Relaxed structures: CaH2CdO2Cl2

In CaH2CdO2Cl2, every Ca atom was replaced by Mg or Zn. Each began in the structure of CaH2CdO2Cl2, and the atoms and the lattice relaxed within its symmetry.

CaH2CdO2Cl2 (P3m1), relaxed in r2SCAN (our DFT code):
{"group": "P3m1", "cell": {"a": 3.773, "c": 10.016}, "sites": [["Ca", "1a", 0, 0, 0.0039], ["Cd", "1b", "1/3", "2/3", 0.4999], ["Cl", "1a", 0, 0, 0.3305], ["Cl", "1b", "1/3", "2/3", 0.8247], ["H", "1c", "2/3", "1/3", 0.175], ["H", "1c", "2/3", "1/3", 0.6669], ["O", "1c", "2/3", "1/3", 0.0785], ["O", "1c", "2/3", "1/3", 0.5702]]}

CaH2CdO2Cl2 (P3m1), relaxed in BEEF-vdW (VASP):
{"group": "P3m1", "cell": {"a": 3.826, "c": 10.656}, "sites": [["Ca", "1a", 0, 0, 0.0009], ["Cd", "1b", "1/3", "2/3", 0.4964], ["Cl", "1a", 0, 0, 0.3376], ["Cl", "1b", "1/3", "2/3", 0.8343], ["H", "1c", "2/3", "1/3", 0.1692], ["H", "1c", "2/3", "1/3", 0.662], ["O", "1c", "2/3", "1/3", 0.0784], ["O", "1c", "2/3", "1/3", 0.571]]}

CaH2CdO2Cl2 (P3m1), relaxed in r2SCAN+D4 (our DFT code):
{"group": "P3m1", "cell": {"a": 3.765, "c": 9.914}, "sites": [["Ca", "1a", 0, 0, 0.0044], ["Cd", "1b", "1/3", "2/3", 0.5004], ["Cl", "1a", 0, 0, 0.3289], ["Cl", "1b", "1/3", "2/3", 0.8232], ["H", "1c", "2/3", "1/3", 0.176], ["H", "1c", "2/3", "1/3", 0.6679], ["O", "1c", "2/3", "1/3", 0.0786], ["O", "1c", "2/3", "1/3", 0.5703]]}

CaH2CdO2Cl2 (P3m1), relaxed in LDA (CP2K):
{"group": "P3m1", "cell": {"a": 3.724, "c": 9.646}, "sites": [["Ca", "1a", 0, 0, 0.0042], ["Cd", "1b", "1/3", "2/3", 0.4997], ["Cl", "1a", 0, 0, 0.324], ["Cl", "1b", "1/3", "2/3", 0.8198], ["H", "1c", "2/3", "1/3", 0.1806], ["H", "1c", "2/3", "1/3", 0.6726], ["O", "1c", "2/3", "1/3", 0.0786], ["O", "1c", "2/3", "1/3", 0.5703]]}

MgH2CdO2Cl2 (P3m1), relaxed in PBEsol (our DFT code):
{"group": "P3m1", "cell": {"a": 3.511, "c": 10.32}, "sites": [["Cd", "1b", "1/3", "2/3", 0.4945], ["Cl", "1a", 0, 0, 0.3263], ["Cl", "1b", "1/3", "2/3", 0.842], ["H", "1c", "2/3", "1/3", 0.1627], ["H", "1c", "2/3", "1/3", 0.677], ["Mg", "1a", 0, 0, 0.9977], ["O", "1c", "2/3", "1/3", 0.0676], ["O", "1c", "2/3", "1/3", 0.5819]]}

MgH2CdO2Cl2 (P3m1), relaxed in r2SCAN+D4 (our DFT code):
{"group": "P3m1", "cell": {"a": 3.518, "c": 10.319}, "sites": [["Cd", "1b", "1/3", "2/3", 0.4957], ["Cl", "1a", 0, 0, 0.3261], ["Cl", "1b", "1/3", "2/3", 0.8423], ["H", "1c", "2/3", "1/3", 0.161], ["H", "1c", "2/3", "1/3", 0.6768], ["Mg", "1a", 0, 0, 0.9975], ["O", "1c", "2/3", "1/3", 0.0672], ["O", "1c", "2/3", "1/3", 0.583]]}

ZnH2CdO2Cl2 (P3m1), relaxed in PBEsol (our DFT code):
{"group": "P3m1", "cell": {"a": 3.486, "c": 10.375}, "sites": [["Cd", "1b", "1/3", "2/3", 0.494], ["Cl", "1a", 0, 0, 0.3266], ["Cl", "1b", "1/3", "2/3", 0.8465], ["H", "1c", "2/3", "1/3", 0.1606], ["H", "1c", "2/3", "1/3", 0.6783], ["O", "1c", "2/3", "1/3", 0.0657], ["O", "1c", "2/3", "1/3", 0.5838], ["Zn", "1a", 0, 0, 0.9943]]}

ZnH2CdO2Cl2 (P3m1), relaxed in BEEF-vdW (VASP):
{"group": "P3m1", "cell": {"a": 3.587, "c": 11.008}, "sites": [["Cd", "1b", "1/3", "2/3", 0.4942], ["Cl", "1a", 0, 0, 0.3357], ["Cl", "1b", "1/3", "2/3", 0.8541], ["H", "1c", "2/3", "1/3", 0.1536], ["H", "1c", "2/3", "1/3", 0.6706], ["O", "1c", "2/3", "1/3", 0.0654], ["O", "1c", "2/3", "1/3", 0.5826], ["Zn", "1a", 0, 0, 0.9935]]}

ZnH2CdO2Cl2 (P3m1), relaxed in r2SCAN+D4 (our DFT code):
{"group": "P3m1", "cell": {"a": 3.499, "c": 10.333}, "sites": [["Cd", "1b", "1/3", "2/3", 0.4951], ["Cl", "1a", 0, 0, 0.3257], ["Cl", "1b", "1/3", "2/3", 0.8454], ["H", "1c", "2/3", "1/3", 0.1599], ["H", "1c", "2/3", "1/3", 0.678], ["O", "1c", "2/3", "1/3", 0.066], ["O", "1c", "2/3", "1/3", 0.5844], ["Zn", "1a", 0, 0, 0.9952]]}

ZnH2CdO2Cl2 (P3m1), relaxed in HSE06 (VASP):
{"group": "P3m1", "cell": {"a": 3.524, "c": 10.73}, "sites": [["Cd", "1b", "1/3", "2/3", 0.4945], ["Cl", "1a", 0, 0, 0.3327], ["Cl", "1b", "1/3", "2/3", 0.8516], ["H", "1c", "2/3", "1/3", 0.1558], ["H", "1c", "2/3", "1/3", 0.6728], ["O", "1c", "2/3", "1/3", 0.0655], ["O", "1c", "2/3", "1/3", 0.5827], ["Zn", "1a", 0, 0, 0.9941]]}

ZnH2CdO2Cl2 (P3m1), relaxed in LDA (CP2K):
{"group": "P3m1", "cell": {"a": 3.46, "c": 10.046}, "sites": [["Cd", "1b", "1/3", "2/3", 0.4952], ["Cl", "1a", 0, 0, 0.3198], ["Cl", "1b", "1/3", "2/3", 0.8414], ["H", "1c", "2/3", "1/3", 0.1636], ["H", "1c", "2/3", "1/3", 0.684], ["O", "1c", "2/3", "1/3", 0.0652], ["O", "1c", "2/3", "1/3", 0.5857], ["Zn", "1a", 0, 0, 0.9949]]}
